Relaxed structures: CSi3

Films of CSi3 with (11-20) faces were cut to different thicknesses. Each has the bulk's composition, and bare surfaces. The in-plane lattice was held at the bulk's, and all atoms relaxed.

CSi3 (R3m), relaxed in PBEsol (VASP):
{"group": "R3m", "cell": {"a": 3.309, "c": 17.985}, "sites": [["C", "3a", 0, 0, 0.2495], ["Si", "3a", 0, 0, 0.1435], ["Si", "3a", 0, 0, 0.6134], ["Si", "3a", 0, 0, 0.7437]]}

The (11-20) surface of CSi3 (R3m), 4.9 Å film, relaxed in PBEsol (VASP):
12
Lattice="6.2879 -0.0169 0 -1.7266 5.4649 0 0 0 16.2921" pbc="T T F"
Si 3.398 4.345 5.9
Si 2.961 2.133 6.615
C 1.365 1.29 6.697
Si -0.779 4.966 6.913
Si 4.477 1.106 8.146
Si 0.403 2.007 8.146
C 0.346 3.942 8.146
Si 2.242 4.276 8.146
Si -0.779 4.966 9.379
C 1.365 1.29 9.595
Si 2.961 2.133 9.677
Si 3.398 4.345 10.392

The (11-20) surface of CSi3 (R3m), 6.6 Å film, relaxed in PBEsol (VASP):
16
Lattice="6.2879 -0.0169 0 -1.7266 5.4649 0 0 0 17.9381" pbc="T T F"
Si 3.39 4.319 5.741
Si 2.953 2.176 6.622
C 1.347 1.296 6.791
Si -0.81 4.99 6.932
Si 2.227 4.426 7.885
C 0.343 4.024 8.09
Si 4.414 1.235 8.159
Si 0.375 2.067 8.167
C 1.206 1.291 9.848
Si 3.55 3.967 9.779
Si -0.489 4.799 9.771
Si 3.09 1.694 10.054
Si 0.054 2.258 11.006
C 0.484 4.029 11.147
Si 2.09 4.909 11.316
Si 4.253 1.587 12.197

The (11-20) surface of CSi3 (R3m), 8.2 Å film, relaxed in PBEsol (VASP):
20
Lattice="6.2879 -0.0169 0 -1.7266 5.4649 0 0 0 19.5841" pbc="T T F"
Si 3.378 4.436 5.79
Si 2.899 2.24 6.546
C 1.34 1.317 6.754
Si -0.833 5.022 6.974
Si 4.441 1.212 7.949
Si 2.192 4.414 7.941
Si 0.382 2.045 8.169
C 0.316 4.009 8.18
C 1.22 1.335 9.792
Si 3.091 1.767 9.792
Si 3.534 4.033 9.792
Si -0.481 4.808 9.792
Si 0.382 2.045 11.415
C 0.316 4.009 11.404
Si 4.441 1.212 11.635
Si 2.192 4.414 11.643
Si -0.833 5.022 12.61
C 1.34 1.317 12.831
Si 2.899 2.24 13.038
Si 3.378 4.436 13.794

The (11-20) surface of CSi3 (R3m), 9.9 Å film, relaxed in PBEsol (VASP):
24
Lattice="6.2879 -0.0169 0 -1.7266 5.4649 0 0 0 21.2301" pbc="T T F"
Si 3.381 4.36 5.657
Si 2.893 2.23 6.55
C 1.334 1.308 6.812
Si -0.882 5.01 6.981
Si 2.173 4.475 7.78
Si 4.414 1.269 8.005
Si 0.369 2.068 8.204
C 0.319 4.031 8.151
Si 3.534 4.08 9.6
Si 3.079 1.814 9.81
Si -0.47 4.814 9.782
C 1.214 1.34 9.851
Si 0.394 2.082 11.448
C 0.351 4.072 11.38
Si 2.216 4.547 11.42
Si 4.397 1.348 11.63
Si -0.495 4.8 13.026
C 1.182 1.298 13.079
Si 3.551 4.001 13.225
Si 3.036 1.743 13.45
Si -0.019 2.278 14.249
C 0.471 4.041 14.418
Si 2.029 4.962 14.68
Si 4.244 1.628 15.573
